Relaxed structures: MgZnO2

In MgZnO2, one O atom in 16 (next to 3 Mg and 2 Zn) was replaced by F or Cl. All runs used one cell of 32 atoms, in which the atoms and the lattice relaxed.

F substituting for O (next to 3 Mg and 2 Zn) in MgZnO2 (P-6m2), 1 in 16, relaxed in PBEsol (VASP):
{"group": "P-6m2", "cell": {"a": 6.975, "c": 8.668}, "sites": [["F", "1a", 0, 0, 0], ["Mg", "1c", "1/3", "2/3", 0], ["Mg", "1d", "1/3", "2/3", 0.5], ["Mg", "3j", 0.3466, 0.1733, 0], ["Mg", "3k", 0.3378, 0.1689, 0.5], ["O", "1b", 0, 0, 0.5], ["O", "2h", "1/3", "2/3", 0.251], ["O", "3j", 0.0017, 0.5008, 0], ["O", "3k", 0.5009, 0.0018, 0.5], ["O", "6n", 0.3282, 0.1641, 0.2445], ["Zn", "2g", 0, 0, 0.2664], ["Zn", "6n", 0.0018, 0.5009, 0.2506]]}

Cl substituting for O (next to 3 Mg and 2 Zn) in MgZnO2 (P-6m2), 1 in 16, relaxed in PBEsol (VASP):
{"group": "P-6m2", "cell": {"a": 7.072, "c": 8.722}, "sites": [["Cl", "1a", 0, 0, 0], ["Mg", "1c", "1/3", "2/3", 0], ["Mg", "1d", "1/3", "2/3", 0.5], ["Mg", "3j", 0.3778, 0.1889, 0], ["Mg", "3k", 0.3412, 0.1706, 0.5], ["O", "1b", 0, 0, 0.5], ["O", "2h", "1/3", "2/3", 0.2503], ["O", "3j", 0.0045, 0.5023, 0], ["O", "3k", 0.0008, 0.5004, 0.5], ["O", "6n", 0.3346, 0.1673, 0.2498], ["Zn", "2g", 0, 0, 0.2731], ["Zn", "6n", 0.0036, 0.5018, 0.2546]]}
